Computed properties of TiTaAl4 (Cmcm)

The starting structure is that of TiAl2 (Cmmm), with 1/2 of the Ti replaced by Ta in one ordered arrangement.

We optimised the atoms and lattice with plane-wave r2SCAN in our DFT code, keeping the symmetry. We then ran the hybrid HSE06 (our DFT code) on the result. For comparison we relaxed it with PBEsol (our DFT code) and the machine-learned potential MACE-MPA-0.

Computing times, on virtual CPUs of a shared AMD EPYC server
Method | k-points | One run
r2SCAN (our DFT code) | 9×9×4 | 82 s on 1 CPU
r2SCAN (VASP) | 9×9×4 | not given
PBEsol (our DFT code) | 9×9×4 | 63 s on 1 CPU
SCAN+rVV10 (VASP) | 9×9×4 | not given
r2SCAN+SOC (our DFT code) | 9×9×4 | 88 s on 2 CPUs
HSE06 (our DFT code) | 9×9×4 | 77 s on 8 CPUs
MACE-MPA-0 | n/a | under 1 s on 1 CPU
PBEsol+DMFT (w2dynamics) | 10×10×4 | not given
One run is the wall time to compute the 12-atom cell from scratch, at fixed geometry with those k-points, plus any analysis of its bands, orbitals and charges, which differs between methods. DMFT's k-points and times are for primitive cells, which can have fewer atoms, and one run covers its bands and all the iterations of its loop.

HSE06 tends to make a metal's bands too wide and its moments too large, so a GGA is often nearer to measurement. The density of states is a broadened average over interpolated bands, and can be 20% or more from the value at the Fermi level itself.

The crystal is orthorhombic (Cmcm). Its primitive cell in POSCAR format:
TiTaAl4
1.0
1.9536 -6.0853 0
1.9536 6.0853 0
0 0 7.97
Al Ti Ta
8 2 2
Direct
0.4988 0.5012 0.75
0 0 0
0.6732 0.3268 0.0015
0.3268 0.6732 0.9985
0.5012 0.4988 0.25
0 0 0.5
0.6732 0.3268 0.4985
0.3268 0.6732 0.5015
0.845 0.155 0.75
0.155 0.845 0.25
0.1551 0.8449 0.75
0.8449 0.1551 0.25

At 0 K, PBEsol finds no imaginary vibration at the zone centre.

Formation energy (eV/atom): r2SCAN gives −0.390, PBEsol gives −0.347, MACE-MPA-0 gives −0.353
Volume per atom (Å³): r2SCAN gives 15.79, PBEsol gives 15.67, MACE-MPA-0 gives 15.80
Bulk modulus (GPa): PBEsol gives 130, MACE-MPA-0 gives 145
Density of states within 0.4 eV of E_F (states/eV per atom): r2SCAN gives 0.41, HSE06 gives 0.34, PBEsol gives 0.45
Shear modulus (GPa): PBEsol gives 86, MACE-MPA-0 gives 78
Debye temperature from elasticity (K): PBEsol gives 502, MACE-MPA-0 gives 479

It has no band gap in r2SCAN, and the states at the Fermi level are mainly Ti d and Ta d. It has none in HSE06 either. The force field EAM has no result, as it relaxes the parent to another structure. Dynamical mean-field theory (PBEsol+DMFT in w2dynamics; U = 3.7 eV and J = 0.57 eV on Ti d) describes the paramagnet at 600 K. Such results depend on U and J. The paramagnet is a Fermi liquid. It has a mass enhancement of 1.1 and no large unscreened d moment.